Relaxed structures: Pd3Ga7

One point defect at a time was put into Pd3Ga7: Ga vacancy (4-fold site); Ga-on-Pd antisite. The perfect cell has 40 atoms. Its lattice was held, and the atoms relaxed.

Pd3Ga7 (Im-3m), relaxed in r2SCAN (VASP):
{"group": "Im-3m", "cell": {"a": 8.78}, "sites": [["Ga", "12d", 0, 0.25, 0.5], ["Ga", "16f", 0.1641, 0.1641, 0.1641], ["Pd", "12e", 0, 0, 0.3432]]}

Pd3Ga7 (Im-3m), relaxed in PBEsol (VASP):
{"group": "Im-3m", "cell": {"a": 8.735}, "sites": [["Ga", "12d", 0, 0.25, 0.5], ["Ga", "16f", 0.1645, 0.1645, 0.1645], ["Pd", "12e", 0, 0, 0.3433]]}

A neutral Ga vacancy (4-fold site) in Pd3Ga7 (Im-3m), 40-atom cell, relaxed in r2SCAN (VASP):
{"group": "P-4m2", "cell": {"a": 8.78, "c": 8.78}, "sites": [["Ga", "1a", 0, 0, 0], ["Ga", "1b", 0.5, 0.5, 0], ["Ga", "1d", 0, 0, 0.5], ["Ga", "4j", 0, 0.2508, 0.7525], ["Ga", "4k", 0.2592, 0.5, 0.7176], ["Ga", "8l", 0.161, 0.3346, 0.0814], ["Ga", "8l", 0.1679, 0.3371, 0.4089], ["Pd", "2g", 0, 0.5, 0.5875], ["Pd", "2g", 0, 0.5, 0.9001], ["Pd", "4j", 0, 0.157, 0.2512], ["Pd", "4k", 0.342, 0.5, 0.2413]]}

A neutral Ga vacancy (4-fold site) in Pd3Ga7 (Im-3m), 40-atom cell, relaxed in PBEsol (VASP):
{"group": "P-4m2", "cell": {"a": 8.735, "c": 8.735}, "sites": [["Ga", "1a", 0, 0, 0], ["Ga", "1b", 0.5, 0.5, 0], ["Ga", "1d", 0, 0, 0.5], ["Ga", "4j", 0, 0.2505, 0.7504], ["Ga", "4k", 0.2565, 0.5, 0.7281], ["Ga", "8l", 0.1618, 0.3348, 0.0815], ["Ga", "8l", 0.1678, 0.3362, 0.4096], ["Pd", "2g", 0, 0.5, 0.5877], ["Pd", "2g", 0, 0.5, 0.9003], ["Pd", "4j", 0, 0.1568, 0.2504], ["Pd", "4k", 0.3425, 0.5, 0.243]]}

A neutral Ga-on-Pd antisite in Pd3Ga7 (Im-3m), 40-atom cell, relaxed in r2SCAN (VASP):
{"group": "P4mm", "cell": {"a": 8.78, "c": 8.78}, "sites": [["Ga", "1a", 0, 0, 0.3327], ["Ga", "2c", 0, 0.5, 0.2489], ["Ga", "2c", 0, 0.5, 0.7523], ["Ga", "4d", 0.1638, 0.1638, 0.8306], ["Ga", "4d", 0.1744, 0.1744, 0.1594], ["Ga", "4d", 0.337, 0.337, 0.6659], ["Ga", "4d", 0.3377, 0.3377, 0.339], ["Ga", "4e", 0, 0.2587, 0.515], ["Ga", "4f", 0.2506, 0.5, 0.9985], ["Pd", "1a", 0, 0, 0.6357], ["Pd", "1b", 0.5, 0.5, 0.1577], ["Pd", "1b", 0.5, 0.5, 0.845], ["Pd", "4e", 0, 0.3423, 0.9983], ["Pd", "4f", 0.1573, 0.5, 0.4998]]}

A neutral Ga-on-Pd antisite in Pd3Ga7 (Im-3m), 40-atom cell, relaxed in PBEsol (VASP):
{"group": "P4mm", "cell": {"a": 8.735, "c": 8.735}, "sites": [["Ga", "1a", 0, 0, 0.3326], ["Ga", "2c", 0, 0.5, 0.2493], ["Ga", "2c", 0, 0.5, 0.7521], ["Ga", "4d", 0.1639, 0.1639, 0.8307], ["Ga", "4d", 0.175, 0.175, 0.1592], ["Ga", "4d", 0.3366, 0.3366, 0.6665], ["Ga", "4d", 0.3375, 0.3375, 0.3395], ["Ga", "4e", 0, 0.2578, 0.5127], ["Ga", "4f", 0.2505, 0.5, 0.9986], ["Pd", "1a", 0, 0, 0.6372], ["Pd", "1b", 0.5, 0.5, 0.1578], ["Pd", "1b", 0.5, 0.5, 0.8454], ["Pd", "4e", 0, 0.3427, 0.9985], ["Pd", "4f", 0.157, 0.5, 0.5003]]}
